Relaxed structures: Ga2SbAs

Biaxial strain was applied to Ga2SbAs in the (100) plane. Positive strain is tensile. Indices refer to the conventional cell of the ordered crystal (P-4m2). On the cubic axes of the simpler crystal in which Sb and As aren't told apart, (100) is of the type {110}. The atoms and the rest of the lattice relaxed, so that the only stress is the imposed one.

Ga2SbAs (P-4m2), relaxed in AM05 (VASP):
{"group": "P-4m2", "cell": {"a": 4.175, "c": 5.903}, "sites": [["As", "1c", 0.5, 0.5, 0.5], ["Ga", "2g", 0, 0.5, 0.2673], ["Sb", "1a", 0, 0, 0]]}

Ga2SbAs (P-4m2), relaxed in optB88-vdW (CP2K):
{"group": "P-4m2", "cell": {"a": 4.262, "c": 6.009}, "sites": [["As", "1c", 0.5, 0.5, 0.5], ["Ga", "2g", 0, 0.5, 0.2662], ["Sb", "1a", 0, 0, 0]]}

Ga2SbAs (P-4m2), -1.6% biaxial strain in the (100) plane, relaxed in PBEsol (GPAW):
{"group": "Pmm2", "cell": {"a": 4.111, "b": 4.222, "c": 5.807}, "sites": [["As", "1d", 0.5, 0.5, 0.5021], ["Ga", "1b", 0, 0.5, 0.2645], ["Ga", "1c", 0.5, 0, 0.731], ["Sb", "1a", 0, 0, 0.0023]]}

Ga2SbAs (P-4m2), -1.6% biaxial strain in the (100) plane, relaxed in optB88-vdW (CP2K):
{"group": "Pmm2", "cell": {"a": 4.194, "b": 4.3, "c": 5.913}, "sites": [["As", "1d", 0.5, 0.5, 0.5015], ["Ga", "1b", 0, 0.5, 0.2652], ["Ga", "1c", 0.5, 0, 0.7315], ["Sb", "1a", 0, 0, 0.0018]]}

Ga2SbAs (P-4m2), -0.8% biaxial strain in the (100) plane, relaxed in PBEsol (GPAW):
{"group": "Pmm2", "cell": {"a": 4.144, "b": 4.2, "c": 5.854}, "sites": [["As", "1d", 0.5, 0.5, 0.501], ["Ga", "1b", 0, 0.5, 0.2655], ["Ga", "1c", 0.5, 0, 0.7323], ["Sb", "1a", 0, 0, 0.0012]]}

Ga2SbAs (P-4m2), -0.8% biaxial strain in the (100) plane, relaxed in optB88-vdW (CP2K):
{"group": "Pmm2", "cell": {"a": 4.229, "b": 4.28, "c": 5.961}, "sites": [["As", "1d", 0.5, 0.5, 0.5006], ["Ga", "1b", 0, 0.5, 0.2656], ["Ga", "1c", 0.5, 0, 0.7329], ["Sb", "1a", 0, 0, 0.0009]]}

Ga2SbAs (P-4m2), +0.8% biaxial strain in the (100) plane, relaxed in PBEsol (GPAW):
{"group": "Pmm2", "cell": {"a": 4.157, "b": 4.211, "c": 5.948}, "sites": [["As", "1d", 0.5, 0.5, 0.5009], ["Ga", "1b", 0, 0.5, 0.2653], ["Ga", "1c", 0.5, 0, 0.7327], ["Sb", "1a", 0, 0, 0.0011]]}

Ga2SbAs (P-4m2), +0.8% biaxial strain in the (100) plane, relaxed in optB88-vdW (CP2K):
{"group": "Pmm2", "cell": {"a": 4.246, "b": 4.297, "c": 6.057}, "sites": [["As", "1d", 0.5, 0.5, 0.5005], ["Ga", "1b", 0, 0.5, 0.2656], ["Ga", "1c", 0.5, 0, 0.7331], ["Sb", "1a", 0, 0, 0.0008]]}

Ga2SbAs (P-4m2), +1.6% biaxial strain in the (100) plane, relaxed in PBEsol (GPAW):
{"group": "Pmm2", "cell": {"a": 4.139, "b": 4.244, "c": 5.996}, "sites": [["As", "1d", 0.5, 0.5, 0.5016], ["Ga", "1b", 0, 0.5, 0.2644], ["Ga", "1c", 0.5, 0, 0.7321], ["Sb", "1a", 0, 0, 0.0019]]}

Ga2SbAs (P-4m2), +1.6% biaxial strain in the (100) plane, relaxed in AM05 (VASP):
{"group": "Pmm2", "cell": {"a": 4.141, "b": 4.242, "c": 5.997}, "sites": [["As", "1d", 0.5, 0.5, 0.5014], ["Ga", "1b", 0, 0.5, 0.2653], ["Ga", "1c", 0.5, 0, 0.7314], ["Sb", "1a", 0, 0, 0.0019]]}

Ga2SbAs (P-4m2), +1.6% biaxial strain in the (100) plane, other dimensions held, relaxed in PBEsol (GPAW):
{"group": "Pmm2", "cell": {"a": 4.178, "b": 4.244, "c": 5.996}, "sites": [["As", "1d", 0.5, 0.5, 0.501], ["Ga", "1b", 0, 0.5, 0.2649], ["Ga", "1c", 0.5, 0, 0.7328], ["Sb", "1a", 0, 0, 0.0013]]}

Ga2SbAs (P-4m2), +1.6% biaxial strain in the (100) plane, other dimensions held, relaxed in optB88-vdW (CP2K):
{"group": "Pmm2", "cell": {"a": 4.263, "b": 4.331, "c": 6.105}, "sites": [["As", "1d", 0.5, 0.5, 0.5006], ["Ga", "1b", 0, 0.5, 0.2652], ["Ga", "1c", 0.5, 0, 0.7332], ["Sb", "1a", 0, 0, 0.001]]}
